Relaxed structures: TiSSe

The S and Se atoms of TiSSe were arranged in different patterns on the sites that they share. All patterns used one cell of 12 atoms with 8 of these sites, and the atoms and the lattice relaxed.

TiSSe (P-6m2), P-6m2 order with 0% unlike pairs, relaxed in PBE+D3(BJ) (VASP):
{"group": "P-6m2", "cell": {"a": 3.38, "c": 11.863}, "sites": [["S", "2g", 0, 0, 0.1245], ["Se", "2h", "1/3", "2/3", 0.3629], ["Ti", "1b", 0, 0, 0.5], ["Ti", "1c", "1/3", "2/3", 0]]}

TiSSe (P63mc), relaxed in PBE+D3(BJ) (VASP):
{"group": "P6_3mc", "cell": {"a": 3.381, "c": 11.916}, "sites": [["S", "2b", "1/3", "2/3", 0.8737], ["Se", "2b", "1/3", "2/3", 0.1337], ["Ti", "2b", "1/3", "2/3", 0.4926]]}

TiSSe (P-6m2), P-6m2 order with 50% unlike pairs, relaxed in PBE+D3(BJ) (VASP):
{"group": "P-6m2", "cell": {"a": 3.381, "c": 23.748}, "sites": [["S", "2g", 0, 0, 0.189], ["S", "2h", "1/3", "2/3", 0.4379], ["Se", "2g", 0, 0, 0.3193], ["Se", "2h", "1/3", "2/3", 0.0686], ["Ti", "1a", 0, 0, 0], ["Ti", "1b", 0, 0, 0.5], ["Ti", "2h", "1/3", "2/3", 0.2487]]}

TiSSe (P-3m1), relaxed in PBE+D3(BJ) (VASP):
{"group": "P-3m1", "cell": {"a": 3.38, "c": 23.731}, "sites": [["S", "2d", "1/3", "2/3", 0.818], ["S", "2d", "1/3", "2/3", 0.9423], ["Se", "2d", "1/3", "2/3", 0.3012], ["Se", "2d", "1/3", "2/3", 0.4384], ["Ti", "2d", "1/3", "2/3", 0.1196], ["Ti", "2d", "1/3", "2/3", 0.6303]]}
